Crystal record: Ag2MnFeF7 (Imma)

The starting structure is that of Na2NiAlF7 (Imma), with Ni replaced by Mn, Na replaced by Ag, and Al replaced by Fe.

Method
VASP relaxed the atoms and the lattice in PBE+U, with PBE PAW potentials (F, Mn_pv, Fe_pv, Ag), a 520 eV cutoff, Gaussian smearing of 0.05 eV, U = 3.9 eV on Mn d, U = 5.3 eV on Fe d and 4×4×4 k-points along the computed cell's own vectors. r2SCAN was run once at that geometry, with no U, from the same starting spins. The spins are collinear and spin–orbit coupling is left out, so no moment has an orbital part. An atom's moment is the part within a sphere round it, so the atoms' moments needn't add up to the cell's. In a test, such moments on V to Ni lay typically 0.2 to 0.4 μB from measured ordered moments. In a test, a search of spin orders like the one below ended with antiparallel spins for three in four known antiferromagnets, and with parallel ones for seven in eight ferromagnets.

Computing times, on virtual CPUs of a shared Intel Xeon server
Method | k-points | Work | Runs | Total CPU time
PBE+U (VASP) | 4×4×4 | 1 cell of 22 atoms, relaxed | 6 | 4.2 h
r2SCAN (VASP) | 4×4×4 | 1 cell of 22 atoms, fixed geometry | 1 | 1.8 h
A total includes any relaxation, mostly from another method's geometry, and further runs for band edges, spin states, other properties or references, whose cells and meshes can differ.

The PBE+U formation energy is against the pure elements, each relaxed by the same method but with no U on Mn or Fe. It includes the fitted corrections of Wang et al. (2021) that the Materials Project uses: −0.462 eV for each F, −1.668 eV for each Mn and −2.256 eV for each Fe. In a test on known compounds, such values lay typically 0.05 eV per atom from measured enthalpies, and over 0.18 in one case of ten. It doesn't show whether the crystal is stable against other compounds.

Results
Net spin moment of the 22-atom cell: PBE+U gives 0.00 μB, r2SCAN gives 0.00 μB
Formation energy: PBE+U gives −2.235 eV/atom
Volume: PBE+U gives 14.66 Å³ per atom

In PBE+U the state given has antiparallel spins that cancel, and a gap at the computed k-points. Its spins started with sizes of 5 μB on Mn and 5 μB on Fe. The crystal was first relaxed from a start with parallel spins, and two other patterns of signs were then tried at that geometry. The lower lay 58 meV per atom of Fe or Mn below the first state, so it was relaxed in its turn and is the one given. The first had parallel spins, with a net moment of 20.00 μB for this cell. An order that wasn't tried may lie lower. The relaxation kept the symmetry of the atoms and their starting spins. Any distortions of under 0.02 Å were then averaged out.

Structure
The crystal is orthorhombic, Imma (No. 74), with a = 7.613 Å, b = 10.774 Å, c = 7.862 Å. These and the sites are of the conventional cell, and the computed one has 22 atoms.

Element | Site | Position | Spin moment in PBE+U (μB) | Spin moment in r2SCAN (μB)
F | 16j | 0.3139, 0.1130, 0.0673 | −0.06 | −0.07
F | 4e | 0, 1/4, 0.1390 | 0.04 | 0.05
F | 8h | 0, 0.0903, 0.7243 | −0.07 | −0.08
Mn | 4c | 1/4, 1/4, 1/4 | 4.64 | 4.53
Fe | 4b | 0, 0, 1/2 | −4.39 | −4.22
Ag | 4d | 1/4, 1/4, 3/4 | −0.01 | −0.01
Ag | 4a | 0, 0, 0 | −0.01 | −0.02

Experiment
The measured lattice constant a is 7.49 Å (quoted by Cai et al., 2009), while PBE+U gives 7.613 Å. The measured lattice constant c is 7.731 Å (quoted by Cai et al., 2009), while PBE+U gives 7.862 Å. The measured lattice constant b is 10.612 Å (quoted by Cai et al., 2009), while PBE+U gives 10.774 Å.